Computed properties of Be3CdSe2Te2 (R3m)

Be3CdSe2Te2 was modelled from Hg3ZnSe2Te2 (R3m; itself made from Hg2SeTe by substitution) by replacing Zn by Cd, then replacing Hg by Be.

r2SCAN: meta-GGA DFT (our DFT code), gave the structure
HSE06: hybrid DFT (our DFT code), relaxed for itself
PBEsol: plane-wave DFT (our DFT code), relaxed for itself
r2SCAN+SOC: meta-GGA DFT (our DFT code), relaxed for itself

Computing times, on virtual CPUs of a shared AMD EPYC server
Method | k-points | One run
r2SCAN (our DFT code) | 8×8×8 | 1.8 min on 1 CPU
PBEsol (our DFT code) | 8×8×8 | 64 s on 1 CPU
TASK (VASP) | 8×8×8 | not given
r2SCAN+SOC (our DFT code) | 8×8×8 | 2.5 min on 2 CPUs
M06-SX (VASP) | 5×5×5 | not given
HSE06 (our DFT code) | 4×4×4 | 68 s on 2 CPUs
One run is the wall time to compute the 8-atom cell from scratch, at fixed geometry with those k-points, plus any analysis of its bands, orbitals and charges, which differs between methods. Semilocal runs correct the energies, forces and stresses of HSE06 (our DFT code) for a coarse k-mesh, and a single run's time leaves them out.

The HSE06 k-mesh is coarse, which can put its gap about 0.1 eV off.

The crystal is trigonal (R3m). Its primitive cell in extended XYZ format, in Å:
8
Lattice="1.9938 3.4533 0 -1.9938 3.4533 0 0 -2.3022 13.1768" pbc="T T T"
Cd 0 4.604 3.283
Se 0 0 2.094
Se 0 2.302 9.134
Te 0 0 12.231
Te 0 4.604 6.07
Be 0 4.604 13.067
Be 0 0 9.799
Be 0 2.302 6.912

Cd has 3 Se at 2.59 and 1 Te at 2.79 Å.

Band gap (eV): r2SCAN gives 2.07, HSE06 gives 2.48, PBEsol gives 1.57, r2SCAN+SOC gives 1.85
Formation energy (eV/atom): r2SCAN gives −0.609, HSE06 gives −0.621, PBEsol gives −0.474, r2SCAN+SOC gives −0.602
Volume per atom (Å³): r2SCAN gives 22.68, HSE06 gives 22.50, PBEsol gives 22.10, r2SCAN+SOC gives 22.68
Mean static permittivity: PBEsol gives 9.3
Bulk modulus (GPa): PBEsol gives 60
Harmonic-mean electron mass (m_e): r2SCAN gives 0.221, HSE06 gives 0.220, PBEsol gives 0.193
Harmonic-mean hole mass (m_e): r2SCAN gives 0.37, HSE06 gives 0.36, PBEsol gives 0.35

In r2SCAN the gap is direct; the valence edge is mainly Te p and Se p.

At 0 K, r2SCAN finds no imaginary vibration at the zone centre.